Relaxed structures: SnZnO2

The crystal structure of SnZnO2 at 12 GPa was changed from R-3m to P3m1 or Cm. The composition was held, and the atoms and the lattice relaxed at 12 GPa within each structure's symmetry.

SnZnO2 (P3m1), at 12 GPa, relaxed in PBEsol:
{"group": "P3m1", "cell": {"a": 3.135, "c": 6.102}, "sites": [["O", "1b", "1/3", "2/3", 0.9105], ["O", "1c", "2/3", "1/3", 0.3229], ["Sn", "1b", "1/3", "2/3", 0.5317], ["Zn", "1c", "2/3", "1/3", 0.0069]]}

SnZnO2 (Cm), at 12 GPa, relaxed in PBEsol:
{"group": "Cm", "cell": {"a": 10.172, "b": 3.284, "c": 6.255, "beta": 100.39}, "sites": [["O", "2a", 0.1149, 0, 0.8024], ["O", "2a", 0.2756, 0.5, 0.2101], ["O", "2a", 0.3931, 0, 0.5203], ["O", "2a", 0.4456, 0, 0.0551], ["Sn", "2a", 0.2491, 0.5, 0.5409], ["Sn", "2a", 0.4923, 0.5, 0.2782], ["Zn", "2a", 0.0191, 0.5, 0.7911], ["Zn", "2a", 0.2497, 0, 0.0414]]}
